Relaxed structures: WMn2Si

In WMn2Si, a fraction x of the W atoms was replaced by Mo. Every composition used one cell of 12 atoms with 3 of these sites, and the atoms and the lattice relaxed.

WMn2Si (Cmmm), relaxed in r2SCAN (our DFT code):
{"group": "Cmmm", "cell": {"a": 5.696, "b": 5.697, "c": 2.942}, "sites": [["Mn", "4f", 0.25, 0.25, 0.5], ["Si", "2b", 0, 0.5, 0], ["W", "2a", 0, 0, 0]]}

WMn2Si (started in Cmmm), relaxed in PBEsol (our DFT code):
{"group": "C2/m", "cell": {"a": 5.674, "b": 5.675, "c": 2.94, "beta": 90.01}, "sites": [["Mn", "4f", 0.25, 0.25, 0.5], ["Si", "2b", 0, 0.5, 0], ["W", "2a", 0, 0, 0]]}

WMn2Si (started in Cmmm), relaxed in BEEF-vdW (VASP):
{"group": "C2/m", "cell": {"a": 5.734, "b": 5.736, "c": 2.974, "beta": 90.01}, "sites": [["Mn", "4f", 0.25, 0.25, 0.5], ["Si", "2b", 0, 0.5, 0], ["W", "2a", 0, 0, 0]]}

WMn2Si (started in Cmmm), relaxed in HSEsol (our DFT code):
{"group": "P4/mmm", "cell": {"a": 3.994, "c": 2.903}, "sites": [["Mn", "2e", 0, 0.5, 0.5], ["Si", "1c", 0.5, 0.5, 0], ["W", "1a", 0, 0, 0]]}

WMn2Si (started in Cmmm), relaxed in HSE06 (our DFT code):
{"group": "P4/mmm", "cell": {"a": 4.021, "c": 2.922}, "sites": [["Mn", "2e", 0, 0.5, 0.5], ["Si", "1c", 0.5, 0.5, 0], ["W", "1a", 0, 0, 0]]}

MoW2Mn6Si3 (C2/m), relaxed in PBEsol (our DFT code):
{"group": "C2/m", "cell": {"a": 8.169, "b": 5.667, "c": 6.383, "beta": 106.5}, "sites": [["Mn", "4e", 0.25, 0.25, 0], ["Mn", "8j", 0.0834, 0.2497, 0.3332], ["Mo", "2a", 0, 0, 0], ["Si", "2b", 0, 0.5, 0], ["Si", "4i", 0.1666, 0, 0.6668], ["W", "4i", 0.1666, 0.5, 0.667]]}

MoW2Mn6Si3 (C2/m), relaxed in BEEF-vdW (VASP):
{"group": "C2/m", "cell": {"a": 8.261, "b": 5.728, "c": 6.453, "beta": 106.44}, "sites": [["Mn", "4e", 0.25, 0.25, 0], ["Mn", "8j", 0.0834, 0.2497, 0.3332], ["Mo", "2a", 0, 0, 0], ["Si", "2b", 0, 0.5, 0], ["Si", "4i", 0.1667, 0, 0.6667], ["W", "4i", 0.1665, 0.5, 0.6669]]}

MoW2Mn6Si3 (C2/m), relaxed in HSEsol (our DFT code):
{"group": "C2/m", "cell": {"a": 8.091, "b": 5.642, "c": 6.344, "beta": 107.0}, "sites": [["Mn", "4e", 0.25, 0.25, 0], ["Mn", "8j", 0.0834, 0.2495, 0.333], ["Mo", "2a", 0, 0, 0], ["Si", "2b", 0, 0.5, 0], ["Si", "4i", 0.1666, 0, 0.6668], ["W", "4i", 0.1664, 0.5, 0.6667]]}

MoW2Mn6Si3 (C2/m), relaxed in HSE06 (our DFT code):
{"group": "C2/m", "cell": {"a": 8.146, "b": 5.68, "c": 6.387, "beta": 107.0}, "sites": [["Mn", "4e", 0.25, 0.25, 0], ["Mn", "8j", 0.0834, 0.2495, 0.333], ["Mo", "2a", 0, 0, 0], ["Si", "2b", 0, 0.5, 0], ["Si", "4i", 0.1666, 0, 0.6669], ["W", "4i", 0.1664, 0.5, 0.6666]]}

Mo2WMn6Si3 (C2/m), relaxed in PBEsol (our DFT code):
{"group": "C2/m", "cell": {"a": 8.166, "b": 5.658, "c": 6.376, "beta": 106.4}, "sites": [["Mn", "4e", 0.25, 0.25, 0], ["Mn", "8j", 0.0832, 0.2503, 0.3335], ["Mo", "4i", 0.1667, 0.5, 0.6662], ["Si", "2b", 0, 0.5, 0], ["Si", "4i", 0.1667, 0, 0.6666], ["W", "2a", 0, 0, 0]]}

Mo2WMn6Si3 (C2/m), relaxed in BEEF-vdW (VASP):
{"group": "C2/m", "cell": {"a": 8.259, "b": 5.718, "c": 6.445, "beta": 106.33}, "sites": [["Mn", "4e", 0.25, 0.25, 0], ["Mn", "8j", 0.0832, 0.2504, 0.3335], ["Mo", "4i", 0.1668, 0.5, 0.6663], ["Si", "2b", 0, 0.5, 0], ["Si", "4i", 0.1667, 0, 0.6667], ["W", "2a", 0, 0, 0]]}

Mo2WMn6Si3 (C2/m), relaxed in HSE06 (our DFT code):
{"group": "C2/m", "cell": {"a": 8.139, "b": 5.673, "c": 6.38, "beta": 106.99}, "sites": [["Mn", "4e", 0.25, 0.25, 0], ["Mn", "8j", 0.0832, 0.2505, 0.3337], ["Mo", "4i", 0.1669, 0.5, 0.6666], ["Si", "2b", 0, 0.5, 0], ["Si", "4i", 0.1667, 0, 0.6666], ["W", "2a", 0, 0, 0]]}

MoMn2Si (C2/m), relaxed in r2SCAN (our DFT code):
{"group": "C2/m", "cell": {"a": 5.676, "b": 5.677, "c": 2.945, "beta": 90.02}, "sites": [["Mn", "4f", 0.25, 0.25, 0.5], ["Mo", "2a", 0, 0, 0], ["Si", "2b", 0, 0.5, 0]]}

MoMn2Si (C2/m), relaxed in PBEsol (our DFT code):
{"group": "C2/m", "cell": {"a": 5.649, "b": 5.648, "c": 2.944, "beta": 90.03}, "sites": [["Mn", "4f", 0.25, 0.25, 0.5], ["Mo", "2a", 0, 0, 0], ["Si", "2b", 0, 0.5, 0]]}

MoMn2Si (C2/m), relaxed in BEEF-vdW (VASP):
{"group": "C2/m", "cell": {"a": 5.709, "b": 5.709, "c": 2.98, "beta": 90.04}, "sites": [["Mn", "4f", 0.25, 0.25, 0.5], ["Mo", "2a", 0, 0, 0], ["Si", "2b", 0, 0.5, 0]]}

MoMn2Si (started in C2/m), relaxed in HSEsol (our DFT code):
{"group": "P4/mmm", "cell": {"a": 3.979, "c": 2.897}, "sites": [["Mn", "2e", 0, 0.5, 0.5], ["Mo", "1a", 0, 0, 0], ["Si", "1c", 0.5, 0.5, 0]]}

MoMn2Si (started in C2/m), relaxed in HSE06 (our DFT code):
{"group": "P4/mmm", "cell": {"a": 4.007, "c": 2.916}, "sites": [["Mn", "2e", 0, 0.5, 0.5], ["Mo", "1a", 0, 0, 0], ["Si", "1c", 0.5, 0.5, 0]]}
